Relaxed structures: Bi2O2Se

Shear strain was applied to Bi2O2Se between [001] and [110]. The strain is the decrease of the right angle between them, in hundredths of a radian. Only the atoms relaxed in the strained cells.

Bi2O2Se (I4/mmm), relaxed in PBE0 (our DFT code):
{"group": "I4/mmm", "cell": {"a": 3.876, "c": 12.243}, "sites": [["Bi", "4e", 0, 0, 0.3523], ["O", "4d", 0, 0.5, 0.25], ["Se", "2a", 0, 0, 0]]}

Bi2O2Se (I4/mmm), +1.5% shear strain between [001] and [110], relaxed in HSE06 (our DFT code):
{"group": "C2/m", "cell": {"a": 5.481, "b": 5.481, "c": 6.67, "beta": 113.4}, "sites": [["Bi", "4i", 0.1534, 0.5, 0.2953], ["O", "4h", 0, 0.2492, 0.5], ["Se", "2a", 0, 0, 0]]}

Bi2O2Se (I4/mmm), +1.5% shear strain between [001] and [110], relaxed in PBEsol (our DFT code):
{"group": "C2/m", "cell": {"a": 5.478, "b": 5.478, "c": 6.625, "beta": 113.56}, "sites": [["Bi", "4i", 0.1506, 0.5, 0.2916], ["O", "4h", 0, 0.2494, 0.5], ["Se", "2a", 0, 0, 0]]}

Bi2O2Se (I4/mmm), +1.5% shear strain between [001] and [110], relaxed in r2SCAN (our DFT code):
{"group": "C2/m", "cell": {"a": 5.505, "b": 5.505, "c": 6.693, "beta": 113.42}, "sites": [["Bi", "4i", 0.1533, 0.5, 0.2951], ["O", "4h", 0, 0.2493, 0.5], ["Se", "2a", 0, 0, 0]]}

Bi2O2Se (I4/mmm), +1.5% shear strain between [001] and [110], relaxed in AM05 (VASP):
{"group": "C2/m", "cell": {"a": 5.482, "b": 5.481, "c": 6.636, "beta": 113.53}, "sites": [["Bi", "4i", 0.1507, 0.5, 0.2918], ["O", "4h", 0, 0.2495, 0.5], ["Se", "2a", 0, 0, 0]]}

Bi2O2Se (I4/mmm), +1.5% shear strain between [001] and [110], relaxed in PBE0 (our DFT code):
{"group": "C2/m", "cell": {"a": 5.481, "b": 5.481, "c": 6.671, "beta": 113.4}, "sites": [["Bi", "4i", 0.1535, 0.5, 0.2954], ["O", "4h", 0, 0.2492, 0.5], ["Se", "2a", 0, 0, 0]]}

Bi2O2Se (I4/mmm), +3% shear strain between [001] and [110], relaxed in HSE06 (our DFT code):
{"group": "C2/m", "cell": {"a": 5.482, "b": 5.481, "c": 6.632, "beta": 112.68}, "sites": [["Bi", "4i", 0.159, 0.5, 0.2952], ["O", "4h", 0, 0.2484, 0.5], ["Se", "2a", 0, 0, 0]]}

Bi2O2Se (I4/mmm), +3% shear strain between [001] and [110], relaxed in PBEsol (our DFT code):
{"group": "C2/m", "cell": {"a": 5.478, "b": 5.478, "c": 6.588, "beta": 112.84}, "sites": [["Bi", "4i", 0.1553, 0.5, 0.2916], ["O", "4h", 0, 0.2488, 0.5], ["Se", "2a", 0, 0, 0]]}

Bi2O2Se (I4/mmm), +3% shear strain between [001] and [110], relaxed in r2SCAN (our DFT code):
{"group": "C2/m", "cell": {"a": 5.505, "b": 5.505, "c": 6.656, "beta": 112.7}, "sites": [["Bi", "4i", 0.1588, 0.5, 0.2951], ["O", "4h", 0, 0.2485, 0.5], ["Se", "2a", 0, 0, 0]]}

Bi2O2Se (I4/mmm), +3% shear strain between [001] and [110], relaxed in AM05 (VASP):
{"group": "C2/m", "cell": {"a": 5.482, "b": 5.481, "c": 6.599, "beta": 112.81}, "sites": [["Bi", "4i", 0.1553, 0.5, 0.2918], ["O", "4h", 0, 0.2489, 0.5], ["Se", "2a", 0, 0, 0]]}

Bi2O2Se (I4/mmm), +3% shear strain between [001] and [110], relaxed in PBE0 (our DFT code):
{"group": "C2/m", "cell": {"a": 5.482, "b": 5.481, "c": 6.633, "beta": 112.67}, "sites": [["Bi", "4i", 0.1591, 0.5, 0.2954], ["O", "4h", 0, 0.2483, 0.5], ["Se", "2a", 0, 0, 0]]}

Bi2O2Se (I4/mmm), +4.5% shear strain between [001] and [110], relaxed in HSE06 (our DFT code):
{"group": "C2/m", "cell": {"a": 5.482, "b": 5.481, "c": 6.595, "beta": 111.95}, "sites": [["Bi", "4i", 0.1642, 0.5, 0.2952], ["O", "4h", 0, 0.2476, 0.5], ["Se", "2a", 0, 0, 0]]}

Bi2O2Se (I4/mmm), +4.5% shear strain between [001] and [110], relaxed in PBEsol (our DFT code):
{"group": "C2/m", "cell": {"a": 5.479, "b": 5.478, "c": 6.551, "beta": 112.12}, "sites": [["Bi", "4i", 0.1597, 0.5, 0.2916], ["O", "4h", 0, 0.2482, 0.5], ["Se", "2a", 0, 0, 0]]}

Bi2O2Se (I4/mmm), +4.5% shear strain between [001] and [110], relaxed in r2SCAN (our DFT code):
{"group": "C2/m", "cell": {"a": 5.506, "b": 5.505, "c": 6.618, "beta": 111.98}, "sites": [["Bi", "4i", 0.1639, 0.5, 0.295], ["O", "4h", 0, 0.2478, 0.5], ["Se", "2a", 0, 0, 0]]}

Bi2O2Se (I4/mmm), +4.5% shear strain between [001] and [110], relaxed in AM05 (VASP):
{"group": "C2/m", "cell": {"a": 5.483, "b": 5.481, "c": 6.562, "beta": 112.09}, "sites": [["Bi", "4i", 0.1596, 0.5, 0.2918], ["O", "4h", 0, 0.2484, 0.5], ["Se", "2a", 0, 0, 0]]}

Bi2O2Se (I4/mmm), +4.5% shear strain between [001] and [110], relaxed in PBE0 (our DFT code):
{"group": "C2/m", "cell": {"a": 5.483, "b": 5.481, "c": 6.596, "beta": 111.95}, "sites": [["Bi", "4i", 0.1643, 0.5, 0.2953], ["O", "4h", 0, 0.2475, 0.5], ["Se", "2a", 0, 0, 0]]}
